Sr5LaMg2Ag4 (I4/mmm)

Sr5LaMg2Ag4 was built from Ba3MgAg2 (P4/mmm) by replacing 83.3% of the Ba by Sr in an ordered pattern, then replacing Ba by La.

Our DFT code relaxed the cell in PBEsol, with our DFT code's soft PAW datasets, plane waves to 420 eV, Gaussian smearing of 0.1 eV. A copy was also relaxed with the hybrid HSE06 (our DFT code), the machine-learned potential SevenNet-l3i5 and r2SCAN (our DFT code).

Computing times, on virtual CPUs of a shared AMD EPYC server
Method | k-points | One run
PBEsol (our DFT code) | 6×6×6 | 79 s on 1 CPU
r2SCAN (our DFT code) | 6×6×6 | 77 s on 1 CPU
rMS-RPBEl (VASP) | 6×6×6 | not given
HSE06 (our DFT code) | 6×6×6 | 43 s on 16 CPUs
HISS (our DFT code) | 6×6×6 | 39 s on 16 CPUs
SevenNet-l3i5 | n/a | under 1 s on 1 CPU
One run is the wall time to compute the 12-atom cell from scratch, at fixed geometry with those k-points, plus any analysis of its bands, orbitals and charges, which differs between methods.

HSE06 tends to make a metal's bands too wide and its moments too large, so a GGA is often nearer to measurement. The density of states is a broadened average over interpolated bands, and can be 20% or more from the value at the Fermi level itself.

Property | Method and value
Formation energy (eV/atom) | PBEsol gives −0.163, HSE06 gives −0.157, SevenNet-l3i5 gives −0.191, r2SCAN gives −0.167
Volume per atom (Å³) | PBEsol gives 30.02, HSE06 gives 32.33, SevenNet-l3i5 gives 32.40, r2SCAN gives 31.42
Bulk modulus (GPa) | PBEsol gives 30, SevenNet-l3i5 gives 28, r2SCAN gives 29
Density of states within 0.4 eV of E_F (states/eV per atom) | PBEsol gives 0.78, HSE06 gives 0.71, r2SCAN gives 0.77
Shear modulus (GPa) | PBEsol gives 15, SevenNet-l3i5 gives 13, r2SCAN gives 14
Debye temperature from elasticity (K) | PBEsol gives 187, SevenNet-l3i5 gives 179, r2SCAN gives 182

It has no band gap in PBEsol. It has none in HSE06 or HISS either.

At 0 K, PBEsol finds no imaginary vibration at the zone centre.

data_Sr5LaMg2Ag4
_symmetry_space_group_name_H-M 'I4/mmm'
_symmetry_Int_Tables_number 139
_cell_length_a 5.472
_cell_length_b 5.472
_cell_length_c 24.065
_cell_angle_alpha 90
_cell_angle_beta 90
_cell_angle_gamma 90
loop_
_atom_site_label
_atom_site_fract_x
_atom_site_fract_y
_atom_site_fract_z
Mg1 0 0.5 0.25
Ag1 0 0.5 0.0739
Sr1 0 0 0
La1 0 0 0.5
Sr2 0 0 0.154
Sr3 0 0 0.3458